Orthorhombic NbW2Si6 from first principles

This crystal was derived from NbW2Al6 (C222; itself made from WAl2 by substitution) by replacing Al by Si.

Structure relaxed by PBEsol in a DFT program. Relaxed separately: the machine-learned potential PET-MAD-S 1.6.

Computing times, on virtual CPUs of a shared Intel Xeon (Granite Rapids) server
Method | k-points | One run
PBEsol | 7×7×5 | 54 s on 1 CPU
r2SCAN | 7×7×5 | 45 s on 1 CPU
PET-MAD-S 1.6 | n/a | under 1 s on 1 CPU
One run is the wall time to compute the 9-atom cell from scratch, at fixed geometry with those k-points, plus any analysis of its bands, orbitals and charges, which differs between methods.

The density of states is a broadened average over interpolated bands, and can be 20% or more from the value at the Fermi level itself.

data_NbW2Si6
_symmetry_space_group_name_H-M 'C222'
_symmetry_Int_Tables_number 21
_cell_length_a 4.671
_cell_length_b 8.038
_cell_length_c 6.533
_cell_angle_alpha 90
_cell_angle_beta 90
_cell_angle_gamma 90
loop_
_atom_site_label
_atom_site_fract_x
_atom_site_fract_y
_atom_site_fract_z
Si1 0 0.162 0.5
Si2 0.257 0.5814 0.1659
Nb1 0 0.5 0.5
W1 0.25 0.25 0.1648

At 0 K, PET-MAD-S 1.6 finds no imaginary vibration in a supercell of 72 atoms.

Property | PBEsol | PET-MAD-S 1.6
Formation energy (eV/atom) | −0.484 | −0.330
Volume per atom (Å³) | 13.63 | 13.62
Bulk modulus (GPa) | n/a | 189
Density of states at E_F (states/eV per atom) | 0.24 | n/a

It has no band gap in PBEsol, and the states at the Fermi level are mainly W d and Nb d.